Computed properties of ScY2N3 (P-3m1)

ScY2N3 was built from GdY2N3 (P-3m1; itself made from YN by substitution) by replacing Gd by Sc.

How was it computed?
PBEsol: plane-wave DFT (VASP), gave the structure
MACE-MPA-0: machine-learned potential, relaxed for itself
MS2: meta-GGA DFT (VASP), at the PBEsol geometry

Computing times, on virtual CPUs of a shared server
Method | k-points | One run
PBEsol (VASP) | 9×9×3 | 73 s on 1 CPU
MS2 (VASP) | 9×9×3 | 3.2 min on 1 CPU
MACE-MPA-0 | n/a | under 1 s on 1 CPU
One run is the wall time to compute the 6-atom cell from scratch, at fixed geometry with those k-points, plus any analysis of its bands, orbitals and charges, which differs between methods.

Where are the atoms?
The crystal is trigonal, P-3m1 (No. 164), with a = 3.348 Å, c = 8.193 Å. Its sites are N 2d (2/3, 1/3, 0.154), 1b (0, 0, 1/2); Y 2d (1/3, 2/3, 0.327); Sc 1a (0, 0, 0). Y has 6 N at 2.39 to 2.40 Å; Sc has 6 N at 2.31 Å.

What does the calculation predict?
Band gap (eV): PBEsol gives 0.00, MS2 gives 0.27
Formation energy (eV/atom): PBEsol gives −1.911, MACE-MPA-0 gives −1.771
Volume per atom (Å³): PBEsol gives 13.25, MACE-MPA-0 gives 13.71
Bulk modulus (GPa): PBEsol gives 181, MACE-MPA-0 gives 174

It has no band gap in PBEsol.

What is known of its stability?
At 0 K, MACE-MPA-0 finds no imaginary vibration in a supercell of 24 atoms.